Relaxed structures: TiRhCu

In TiRhCu, every Rh atom was replaced by Ni or Ru. Each began in the structure of TiRhCu, and the atoms and the lattice relaxed within its symmetry.

TiRhCu (Cmcm), relaxed in PBEsol (VASP):
{"group": "Cmcm", "cell": {"a": 3.337, "b": 12.441, "c": 3.889}, "sites": [["Cu", "4c", 0, 0.2486, 0.25], ["Rh", "4c", 0, 0.4187, 0.75], ["Ti", "4c", 0, 0.0933, 0.75]]}

TiRuCu (Cmcm), relaxed in r2SCAN (VASP):
{"group": "Cmcm", "cell": {"a": 3.137, "b": 12.854, "c": 4.04}, "sites": [["Cu", "4c", 0, 0.2486, 0.25], ["Ru", "4c", 0, 0.4171, 0.75], ["Ti", "4c", 0, 0.0891, 0.75]]}

TiNiCu (Cmcm), held on the lattice of TiRhCu, relaxed in PBEsol (VASP):
{"group": "Cmcm", "cell": {"a": 3.337, "b": 12.44, "c": 3.889}, "sites": [["Cu", "4c", 0, 0.2404, 0.25], ["Ni", "4c", 0, 0.4296, 0.75], ["Ti", "4c", 0, 0.0889, 0.75]]}
